Relaxed structures: Ca3GeO

In Ca3GeO, one Ca atom in 21 was replaced by Nb or Pb. All runs used one cell of 35 atoms, in which the atoms and the lattice relaxed.

Ca3GeO (Pm-3m), relaxed in r2SCAN50:
{"group": "Pm-3m", "cell": {"a": 4.692}, "sites": [["Ca", "3c", 0, 0.5, 0.5], ["Ge", "1a", 0, 0, 0], ["O", "1b", 0.5, 0.5, 0.5]]}

Nb substituting for Ca in Ca3GeO (Pm-3m), 1 in 21, spin-polarized, relaxed in HSE06:
35
Lattice="4.6958 -4.6972 -4.6956 -4.6946 -0.0031 -9.387 9.3907 4.6956 0.0008" pbc="T T T"
Ge 0.004 -4.641 -14.019
Nb 0.001 -2.352 -11.735
O 2.318 -2.354 -11.743
O -2.316 -2.349 -11.727
Ca 4.669 -2.311 -11.723
Ca 7.136 0.011 -11.733
Ge -0.002 -0.062 -9.451
Ge 9.391 0.044 -9.451
Ca 2.221 -2.359 -9.411
Ge 4.699 0.005 -9.393
Ca 2.348 2.345 -9.387
Ca 7.17 2.347 -9.398
Ca 4.695 -2.363 -7.151
O 7.047 -2.34 -7.057
Ca 4.708 2.304 -7.1
O 2.348 -2.35 -7.041
Ca -2.43 0.012 -7.045
Ca 2.327 -0.016 -7.05
Ca 7.044 -0.002 -7.041
Ca 11.76 0.012 -7.033
O 2.35 2.328 -7.047
O 7.04 2.335 -7.025
Ca 9.392 2.358 -6.931
Ca 6.918 -2.351 -4.685
Ca 2.476 -2.341 -4.672
Ge 0 -0.002 -4.694
Ge 9.388 -0.009 -4.69
Ca 2.373 2.337 -4.709
Ca 7.019 2.355 -4.678
Ge 4.696 -0.049 -4.631
Ca 9.418 2.306 -2.359
Ca 2.43 -0.015 -2.342
Ca 6.951 -0.016 -2.349
Ca 4.683 2.388 -2.287
O 7.041 2.365 -2.339

Nb substituting for Ca in Ca3GeO (Pm-3m), 1 in 21, spin-polarized, relaxed in PBEsol:
35
Lattice="4.641 -4.6503 -4.6492 -4.6389 -0.0026 -9.2936 9.2809 4.6494 -0.0003" pbc="T T T"
Ge 0.003 -4.584 -13.866
O -2.272 -2.325 -11.61
Nb 0.002 -2.328 -11.619
O 2.276 -2.33 -11.628
Ca 4.608 -2.293 -11.611
Ca 7.049 0.01 -11.617
Ge 0 -0.072 -9.372
Ge 9.282 0.058 -9.371
Ca 2.196 -2.334 -9.318
Ge 4.644 0.004 -9.3
Ca 2.322 2.322 -9.294
Ca 7.087 2.324 -9.303
Ca 4.641 -2.341 -7.075
O 2.321 -2.326 -6.972
O 6.966 -2.315 -6.989
Ca -2.406 0.01 -6.974
Ca 2.302 -0.016 -6.979
Ca 6.962 -0.002 -6.972
Ca 11.622 0.013 -6.965
O 2.317 2.304 -6.978
Ca 4.651 2.284 -7.025
O 6.958 2.312 -6.955
Ca 9.283 2.338 -6.869
Ca 2.338 2.316 -4.662
Ca 2.446 -2.319 -4.626
Ca 6.836 -2.328 -4.641
Ge 4.642 -0.062 -4.573
Ge 0.001 -0.001 -4.647
Ge 9.279 -0.007 -4.644
Ca 6.944 2.331 -4.633
Ca 2.408 -0.013 -2.321
Ca 6.874 -0.014 -2.327
O 6.965 2.343 -2.317
Ca 9.315 2.29 -2.333
Ca 4.631 2.363 -2.269

Nb substituting for Ca in Ca3GeO (Pm-3m), 1 in 21, spin-polarized, relaxed in r2SCAN:
35
Lattice="4.6833 -4.6868 -4.685 -4.6818 -0.0029 -9.3656 9.3656 4.6853 0.0005" pbc="T T T"
Ge 0.004 -4.637 -13.991
O -2.314 -2.345 -11.701
Nb 0.001 -2.346 -11.708
O 2.316 -2.348 -11.716
Ca 4.656 -2.303 -11.695
Ca 7.117 0.01 -11.706
Ca 2.21 -2.353 -9.388
Ge -0.001 -0.056 -9.426
Ge 4.686 0.005 -9.369
Ge 9.366 0.039 -9.424
Ca 2.342 2.34 -9.366
Ca 7.155 2.342 -9.375
Ca 4.682 -2.357 -7.143
Ca 4.695 2.298 -7.088
O 2.342 -2.345 -7.026
O 7.028 -2.335 -7.041
Ca -2.422 0.011 -7.028
Ca 2.318 -0.015 -7.033
Ca 7.025 -0.002 -7.025
Ca 11.731 0.011 -7.017
O 2.343 2.324 -7.031
O 7.022 2.331 -7.01
Ca 9.367 2.352 -6.907
Ca 2.475 -2.336 -4.663
Ca 6.895 -2.346 -4.676
Ge 0 -0.001 -4.683
Ge 9.364 -0.009 -4.681
Ca 2.369 2.332 -4.698
Ca 6.998 2.35 -4.668
Ge 4.683 -0.043 -4.626
Ca 9.394 2.298 -2.356
Ca 2.423 -0.014 -2.338
Ca 6.933 -0.014 -2.345
Ca 4.671 2.385 -2.278
O 7.023 2.358 -2.334

Nb substituting for Ca in Ca3GeO (Pm-3m), 1 in 21, spin-polarized, relaxed in r2SCAN+rVV10:
35
Lattice="4.6669 -4.6703 -4.6685 -4.6654 -0.0027 -9.3327 9.3326 4.6686 0.0004" pbc="T T T"
Ge 0.004 -4.621 -13.943
O -2.306 -2.336 -11.659
Nb 0.001 -2.338 -11.667
O 2.309 -2.34 -11.675
Ca 4.64 -2.298 -11.657
Ca 7.089 0.009 -11.665
Ca 2.209 -2.344 -9.355
Ge -0.001 -0.055 -9.391
Ge 9.334 0.039 -9.391
Ge 4.669 0.004 -9.337
Ca 2.334 2.332 -9.333
Ca 7.124 2.334 -9.341
Ca 4.666 -2.348 -7.11
Ca 4.678 2.291 -7.056
O 2.334 -2.337 -7.001
O 7.003 -2.328 -7.015
Ca -2.412 0.01 -7.003
Ca 2.311 -0.014 -7.008
Ca 7 -0.002 -7.001
Ca 11.69 0.01 -6.994
O 2.334 2.317 -7.006
O 6.997 2.323 -6.986
Ca 9.335 2.343 -6.892
Ca 6.877 -2.338 -4.66
Ge 0 -0.001 -4.667
Ge 9.331 -0.008 -4.665
Ca 2.355 2.325 -4.681
Ca 6.979 2.341 -4.652
Ca 2.459 -2.329 -4.647
Ge 4.667 -0.044 -4.611
Ca 2.413 -0.013 -2.33
Ca 6.912 -0.014 -2.336
O 7 2.349 -2.327
Ca 9.361 2.293 -2.344
Ca 4.656 2.375 -2.276

Nb substituting for Ca in Ca3GeO (Pm-3m), 1 in 21, spin-polarized, relaxed in r2SCAN50:
35
Lattice="4.6753 -4.6718 -4.6715 -4.6743 -0.0023 -9.3397 9.3498 4.6705 0.0005" pbc="T T T"
Ge 0.003 -4.622 -13.958
O -2.321 -2.336 -11.668
Nb 0.001 -2.338 -11.676
O 2.323 -2.341 -11.684
Ca 4.655 -2.309 -11.672
Ca 7.09 0.011 -11.673
Ca 2.238 -2.344 -9.363
Ge -0.001 -0.054 -9.393
Ge 9.35 0.038 -9.394
Ge 4.678 0.004 -9.343
Ca 2.338 2.333 -9.34
Ca 7.117 2.334 -9.349
Ca 4.675 -2.353 -7.088
O 2.338 -2.337 -7.006
O 7.016 -2.33 -7.018
Ca -2.413 0.012 -7.01
Ca 2.326 -0.015 -7.012
Ca 7.013 -0.002 -7.006
Ca 11.7 0.011 -6.999
O 2.34 2.319 -7.01
Ca 4.685 2.3 -7.046
O 7.009 2.326 -6.993
Ca 9.351 2.349 -6.923
Ca 6.909 -2.338 -4.662
Ge 0 -0.001 -4.67
Ge 9.348 -0.008 -4.668
Ca 2.346 2.326 -4.682
Ca 7.004 2.342 -4.658
Ca 2.438 -2.33 -4.649
Ge 4.676 -0.042 -4.617
Ca 2.414 -0.014 -2.33
Ca 6.936 -0.015 -2.338
O 7.011 2.349 -2.329
Ca 9.371 2.306 -2.339
Ca 4.666 2.369 -2.294

Pb substituting for Ca in Ca3GeO (Pm-3m), 1 in 21, relaxed in HSE06:
35
Lattice="4.7522 -4.7236 -4.7212 -4.7527 -0.0002 -9.4427 9.5033 4.7215 0.0011" pbc="T T T"
Pb -0.001 -2.362 -11.803
O 2.548 -2.361 -11.802
Ca 4.798 -2.317 -11.763
Ca 7.161 0.018 -11.801
Ca 2.338 -2.364 -9.452
Ca 7.154 2.363 -9.456
Ge 0.004 0.017 -9.418
Ge 4.756 0.002 -9.429
Ge 9.505 -0.027 -9.414
Ca 2.375 2.36 -9.442
O 2.376 -2.362 -7.082
Ca 4.752 -2.365 -7.138
O 7.125 -2.368 -7.079
Ca -2.356 0.017 -7.08
Ca 2.379 -0.004 -7.082
Ca 7.127 -0.001 -7.081
Ca 11.876 0.001 -7.08
O 2.408 2.368 -7.082
Ca 4.764 2.363 -7.137
O 7.13 2.365 -7.083
Ca 9.502 2.362 -7.025
Ca 2.413 -2.36 -4.711
Ca 7.101 -2.365 -4.706
Ge 0 0 -4.721
Ge 4.75 0.024 -4.748
Ge 9.499 -0.005 -4.733
Ca 2.426 2.358 -4.72
Ca 7.076 2.362 -4.721
Ca 2.355 -0.018 -2.363
Ca 7.093 -0.021 -2.362
Ca 9.457 2.314 -2.399
O 7.095 2.353 -2.359
O 11.707 2.358 -2.361
Ca 4.738 2.358 -2.304
Ge 9.499 4.704 -0.023

Pb substituting for Ca in Ca3GeO (Pm-3m), 1 in 21, relaxed in PBEsol:
35
Lattice="4.706 -4.6786 -4.6751 -4.7065 -0.0006 -9.3502 9.4106 4.6757 0.0015" pbc="T T T"
Pb -0.001 -2.34 -11.688
O 2.527 -2.339 -11.685
Ca 7.104 0.015 -11.685
Ca 4.753 -2.288 -11.643
Ca 2.295 -2.342 -9.358
Ca 7.099 2.341 -9.363
Ge 0.002 0.025 -9.317
Ge 4.71 0.002 -9.339
Ge 9.412 -0.033 -9.313
Ca 2.352 2.337 -9.349
Ca 4.706 -2.341 -7.089
Ca 4.721 2.33 -7.078
O 2.353 -2.34 -7.012
O 7.054 -2.346 -7.009
Ca -2.335 0.015 -7.01
Ca 2.35 -0.003 -7.012
Ca 7.058 -0.002 -7.012
Ca 11.765 -0.001 -7.011
O 2.388 2.346 -7.013
O 7.062 2.342 -7.014
Ca 9.41 2.337 -6.934
Ca 2.41 -2.338 -4.667
Ca 7.017 -2.345 -4.66
Ge 0 -0.001 -4.675
Ge 4.703 0.029 -4.711
Ge 9.406 -0.006 -4.684
Ca 2.415 2.335 -4.675
Ca 6.995 2.339 -4.674
Ca 9.362 2.284 -2.38
Ca 2.334 -0.017 -2.34
Ca 7.012 -0.019 -2.339
Ca 4.689 2.345 -2.271
O 7.022 2.329 -2.335
O 11.589 2.335 -2.339
Ge 9.407 4.649 -0.031

Pb substituting for Ca in Ca3GeO (Pm-3m), 1 in 21, relaxed in r2SCAN:
35
Lattice="4.7374 -4.7133 -4.7099 -4.7381 -0.0004 -9.42 9.4737 4.7105 0.0015" pbc="T T T"
Pb -0.001 -2.357 -11.775
O 2.539 -2.356 -11.771
Ca 7.151 0.016 -11.771
Ca 4.783 -2.304 -11.73
Ca 2.31 -2.359 -9.428
Ge 0.002 0.03 -9.384
Ge 4.741 0.002 -9.409
Ge 9.475 -0.037 -9.379
Ca 2.367 2.354 -9.419
Ca 7.147 2.359 -9.433
O 2.368 -2.357 -7.065
Ca 4.737 -2.358 -7.144
O 7.101 -2.364 -7.062
Ca -2.349 0.017 -7.062
Ca 2.365 -0.002 -7.064
Ca 7.105 -0.002 -7.064
Ca 11.845 -0.002 -7.064
Ca 4.752 2.347 -7.132
O 2.403 2.364 -7.065
O 7.109 2.36 -7.066
Ca 9.473 2.354 -6.984
Ca 2.427 -2.355 -4.701
Ca 7.063 -2.363 -4.695
Ge 0 -0.001 -4.71
Ge 4.735 0.033 -4.749
Ge 9.469 -0.006 -4.719
Ca 2.431 2.352 -4.71
Ca 7.042 2.357 -4.708
Ca 2.348 -0.018 -2.358
Ca 7.059 -0.02 -2.357
O 7.069 2.345 -2.353
Ca 9.427 2.3 -2.398
O 11.672 2.352 -2.356
Ca 4.72 2.362 -2.286
Ge 9.47 4.68 -0.034

Pb substituting for Ca in Ca3GeO (Pm-3m), 1 in 21, relaxed in r2SCAN+rVV10:
35
Lattice="4.7201 -4.6964 -4.6931 -4.7208 -0.0005 -9.3862 9.4391 4.6937 0.0015" pbc="T T T"
Pb -0.001 -2.349 -11.733
O 2.528 -2.348 -11.73
Ca 4.766 -2.296 -11.689
Ca 7.125 0.016 -11.729
Ca 2.302 -2.351 -9.395
Ge 4.724 0.002 -9.376
Ca 2.359 2.346 -9.385
Ca 7.122 2.35 -9.399
Ge 0.002 0.03 -9.349
Ge 9.441 -0.037 -9.345
Ca 4.72 -2.35 -7.117
Ca 4.735 2.338 -7.105
O 7.075 -2.355 -7.036
O 2.36 -2.349 -7.039
Ca -2.343 0.016 -7.037
Ca 2.357 -0.002 -7.039
Ca 7.079 -0.002 -7.039
Ca 11.802 -0.001 -7.038
Ca 9.439 2.346 -6.96
O 2.395 2.355 -7.04
O 7.083 2.351 -7.041
Ca 7.037 -2.354 -4.678
Ca 2.418 -2.347 -4.684
Ge 0 -0.001 -4.693
Ge 4.718 0.033 -4.732
Ge 9.435 -0.006 -4.701
Ca 2.42 2.344 -4.693
Ca 7.018 2.349 -4.691
Ca 9.392 2.292 -2.388
Ca 2.342 -0.017 -2.349
Ca 7.033 -0.02 -2.348
O 7.044 2.337 -2.344
O 11.63 2.344 -2.348
Ca 4.703 2.354 -2.279
Ge 9.437 4.663 -0.035

Pb substituting for Ca in Ca3GeO (Pm-3m), 1 in 21, relaxed in r2SCAN50:
35
Lattice="4.7252 -4.6973 -4.6961 -4.7257 -0.0007 -9.3921 9.45 4.696 0.001" pbc="T T T"
Pb -0.001 -2.349 -11.74
O 2.524 -2.349 -11.74
Ca 4.77 -2.316 -11.711
Ca 2.336 -0.02 -11.742
Ca 7.113 0.017 -11.737
Ca 2.341 -2.351 -9.403
Ge 0.004 0.014 -9.373
Ge 4.728 0.002 -9.379
Ge 9.451 -0.023 -9.369
Ca 2.362 2.347 -9.391
Ca 7.104 2.348 -9.404
Ca 4.725 -2.355 -7.082
Ca 4.735 2.352 -7.085
O 7.085 -2.355 -7.041
O 2.362 -2.349 -7.044
Ca -2.349 0.016 -7.044
Ca 2.371 -0.005 -7.045
Ca 7.087 -0.001 -7.043
Ca 11.804 0.003 -7.042
O 2.391 2.353 -7.044
O 7.089 2.353 -7.046
Ca 9.449 2.353 -7.005
Ca 7.07 -2.35 -4.683
Ca 2.383 -2.347 -4.685
Ge 0 0 -4.696
Ge 4.724 0.021 -4.718
Ge 9.446 -0.004 -4.708
Ca 2.395 2.344 -4.693
Ca 7.054 2.351 -4.697
Ca 9.405 2.313 -2.376
Ca 2.349 -0.017 -2.348
Ca 4.714 2.343 -2.306
O 7.059 2.342 -2.347
O 11.651 2.346 -2.347
Ge 9.445 4.681 -0.018
